Relaxed structures: Ti3VN4

In Ti3VN4, a fraction x of the V atoms was replaced by Cr. Every composition used one cell of 16 atoms with 2 of these sites, and the atoms and the lattice relaxed.

Ti3CrN4 (Cmmm), spin-polarized, relaxed in r2SCAN (VASP):
{"group": "Cmmm", "cell": {"a": 5.951, "b": 8.439, "c": 2.991}, "sites": [["Cr", "2b", 0, 0.5, 0], ["N", "4h", 0.2457, 0.5, 0.5], ["N", "4i", 0, 0.252, 0], ["Ti", "2a", 0, 0, 0], ["Ti", "4f", 0.25, 0.25, 0.5]]}

Ti3CrN4 (Cmmm), spin-polarized, relaxed in PBEsol (VASP):
{"group": "Cmmm", "cell": {"a": 5.849, "b": 8.318, "c": 2.972}, "sites": [["Cr", "2b", 0, 0.5, 0], ["N", "4h", 0.2455, 0.5, 0.5], ["N", "4i", 0, 0.2509, 0], ["Ti", "2a", 0, 0, 0], ["Ti", "4f", 0.25, 0.25, 0.5]]}
